Relaxed structures: Ge4Si

Biaxial strain was applied to Ge4Si in the (010) plane. Positive strain is tensile. Indices refer to the conventional cell of the ordered crystal (Imma). On the cubic axes of the simpler crystal in which Si and Ge aren't told apart, (010) is of the type {110}. The atoms and the rest of the lattice relaxed, so that the only stress is the imposed one.

Ge4Si (Imma), relaxed in PBEsol (Quantum ESPRESSO):
{"group": "Imma", "cell": {"a": 3.979, "b": 3.979, "c": 27.979}, "sites": [["Ge", "4e", 0, 0.25, 0.0762], ["Ge", "4e", 0, 0.25, 0.2756], ["Ge", "4e", 0, 0.25, 0.4746], ["Ge", "4e", 0, 0.25, 0.8728], ["Si", "4e", 0, 0.25, 0.6758]]}

Ge4Si (Imma), -1% biaxial strain in the (010) plane, relaxed in PBEsol (Quantum ESPRESSO):
{"group": "Imma", "cell": {"a": 3.939, "b": 3.998, "c": 27.699}, "sites": [["Ge", "4e", 0, 0.25, 0.174], ["Ge", "4e", 0, 0.25, 0.3775], ["Ge", "4e", 0, 0.25, 0.7756], ["Ge", "4e", 0, 0.25, 0.9746], ["Si", "4e", 0, 0.25, 0.5743]]}

Ge4Si (Imma), -2% biaxial strain in the (010) plane, relaxed in PBEsol (Quantum ESPRESSO):
{"group": "Imma", "cell": {"a": 3.899, "b": 4.019, "c": 27.419}, "sites": [["Ge", "4e", 0, 0.25, 0.1743], ["Ge", "4e", 0, 0.25, 0.3777], ["Ge", "4e", 0, 0.25, 0.7759], ["Ge", "4e", 0, 0.25, 0.9748], ["Si", "4e", 0, 0.25, 0.5746]]}

Ge4Si (Imma), -3% biaxial strain in the (010) plane, relaxed in PBEsol (Quantum ESPRESSO):
{"group": "Imma", "cell": {"a": 3.86, "b": 4.049, "c": 27.14}, "sites": [["Ge", "4e", 0, 0.25, 0.1746], ["Ge", "4e", 0, 0.25, 0.3781], ["Ge", "4e", 0, 0.25, 0.7762], ["Ge", "4e", 0, 0.25, 0.9752], ["Si", "4e", 0, 0.25, 0.5749]]}

Ge4Si (Imma), -3% biaxial strain in the (010) plane, other dimensions held, relaxed in PBEsol (Quantum ESPRESSO):
{"group": "Imma", "cell": {"a": 3.86, "b": 3.979, "c": 27.14}, "sites": [["Ge", "4e", 0, 0.25, 0.1743], ["Ge", "4e", 0, 0.25, 0.3777], ["Ge", "4e", 0, 0.25, 0.7759], ["Ge", "4e", 0, 0.25, 0.9749], ["Si", "4e", 0, 0.25, 0.5746]]}
